Computed properties of Mn5Si (R32)

This crystal was modelled from Ti5Si (R32) by replacing Ti by Mn.

How was it computed?
Structure relaxed by PBEsol in our DFT code. Relaxed separately: the machine-learned potential SevenNet-0, r2SCAN (our DFT code) and TM (VASP).

Computing times, on virtual CPUs of a shared AMD EPYC server
Method | k-points | One run
PBEsol (our DFT code) | 9×9×9 | 75 s on 1 CPU
r2SCAN (our DFT code) | 9×9×9 | 80 s on 1 CPU
TM (VASP) | 9×9×9 | not given
HISS (our DFT code) | 7×7×7 | 93 s on 8 CPUs
RPA@PBEsol (VASP) | n/a | not given
SevenNet-0 | n/a | under 1 s on 1 CPU
One run is the wall time to compute the 6-atom cell from scratch, at fixed geometry with those k-points, plus any analysis of its bands, orbitals and charges, which differs between methods. The RPA's time for a cell covers about twenty starts of its program, on the primitive cell and several k-meshes, which count as one run.

The formation energy's elemental references include antiferromagnetic fcc Mn. TM is Tao and Mo's meta-GGA, which comes from an expansion of the density matrix. The density of states is a broadened average over interpolated bands, and can be 20% or more from the value at the Fermi level itself. The spins were started parallel, and another order may lie lower.

Where are the atoms?
The crystal is trigonal (R32). Its primitive cell in extended XYZ format, in Å:
6
Lattice="2.116 1.2216 4.0688 -2.116 1.2216 4.0688 0 -2.4433 4.0688" pbc="T T T"
Si 0 0 6.103
Mn 0 0 1.982
Mn 0 0 10.224
Mn 0.69 1.222 4.069
Mn -1.403 -0.013 4.069
Mn 0.713 -1.208 4.069

What does the calculation predict?
Property | Method and value
Formation energy (eV/atom) | PBEsol gives −0.190, SevenNet-0 gives −0.170
Spin moment per atom (μB) | PBEsol gives 0.12, r2SCAN gives 2.89, TM gives 0.52
Volume per atom (Å³) | PBEsol gives 10.52, SevenNet-0 gives 11.06
Bulk modulus (GPa) | PBEsol gives 273
Density of states at E_F (states/eV per atom) | PBEsol gives 1.40, r2SCAN gives 0.47, TM gives 1.27
Shear modulus (GPa) | PBEsol gives 37

It has no band gap in PBEsol, and the states at the Fermi level are mainly Mn d. The hybrid HSE06 in our DFT code has no result, as its electronic state failed the program's own checks.

What is known of its stability?
At 0 K, PBEsol finds no imaginary vibration at the zone centre, though SevenNet-0 finds it unstable, with imaginary vibration at the zone centre (down to 96i cm⁻¹). The RPA's numerical error is about 5 meV per atom in a crystal with a clear gap and 15 in one without (40 in a magnetic metal), or at times three times that, so it doesn't resolve smaller differences. Its formation energies count from magnetic elements whose own energies can be 0.1 to 0.2 eV per atom off. In RPA@PBEsol (VASP), at the PBEsol geometry and so with some strain energy, this crystal's formation energy from the elements is −0.091 eV/atom.